Ti3S5Te (P31m)

This crystal was derived from Hf3S5Te (P31m; itself made from HfS2 by substitution) by replacing Hf by Ti.

r2SCAN+D3(BJ): meta-GGA DFT (VASP), gave the structure
rev-vdW-DF2: plane-wave DFT (VASP), relaxed for itself
SG4: plane-wave DFT (VASP), at the r2SCAN+D3(BJ) geometry
LDA: plane-wave DFT (Quantum ESPRESSO), at the r2SCAN+D3(BJ) geometry

Computing times, on virtual CPUs of a shared Intel Xeon server
Method | k-points | One run
r2SCAN+D3(BJ) (VASP) | 6×6×5 | not given
rev-vdW-DF2 (VASP) | 6×6×5 | not given
SG4 (VASP) | 6×6×5 | not given
LDA (Quantum ESPRESSO) | 6×6×5 | 5.5 min on 2 CPUs
LAK (VASP) | 6×6×5 | not given
HSE06+D3(BJ) (VASP) | 6×6×6 | not given
PBEsol+DMFT (w2dynamics) | 6×6×6 | not given
One run is the wall time to compute the 9-atom cell from scratch, at fixed geometry with those k-points, plus any analysis of its bands, orbitals and charges, which differs between methods. HSE06+D3(BJ) (VASP) takes its exact exchange from every second k-point along each axis. DMFT's k-points and times are for primitive cells, which can have fewer atoms, and one run covers its bands and all the iterations of its loop.

The formation energy's elemental references include the S8 molecule. SG4 is a GGA for solids, built on the semiclassical atom's expansion to fourth order. The density of states is a broadened average over interpolated bands, and can be 20% or more from the value at the Fermi level itself.

Formation energy (eV/atom): r2SCAN+D3(BJ) gives −1.444, rev-vdW-DF2 gives −1.341
Volume per atom (Å³): r2SCAN+D3(BJ) gives 20.73, rev-vdW-DF2 gives 20.37
Bulk modulus (GPa): r2SCAN+D3(BJ) gives 36, rev-vdW-DF2 gives 34
Density of states at E_F (states/eV per atom): r2SCAN+D3(BJ) gives 0.15, rev-vdW-DF2 gives 0.28, SG4 gives 0.26, LDA gives 0.27
Shear modulus (GPa): r2SCAN+D3(BJ) gives 26, rev-vdW-DF2 gives 26
Highest phonon at Γ (cm⁻¹): rev-vdW-DF2 gives 359

It has no band gap in r2SCAN+D3(BJ), and the states at the Fermi level are mainly Ti d and S p. Dynamical mean-field theory (PBEsol+DMFT in w2dynamics; U = 3.7 eV and J = 0.57 eV on Ti d; a static U of 3 eV on S p and 2 eV on Te p) describes the paramagnet at 600 K. Such results depend on U and J, and some true Mott insulators stay metals. The paramagnet is a Fermi liquid. It has a mass enhancement of 1.1 and no large unscreened d moment.

At 0 K, rev-vdW-DF2 finds no imaginary vibration at the zone centre.

{"space_group": "P31m (No. 157)", "abc_angstrom": [5.989, 5.989, 6.005], "angles": [90, 90, 120], "sites": [["S", "3c", 0, 0.6728, 0.2365], ["S", "2b", 0.3333, 0.6667, 0.7744], ["Te", "1a", 0, 0, 0.7054], ["Ti", "3c", 0, 0.3434, 0.0121]]}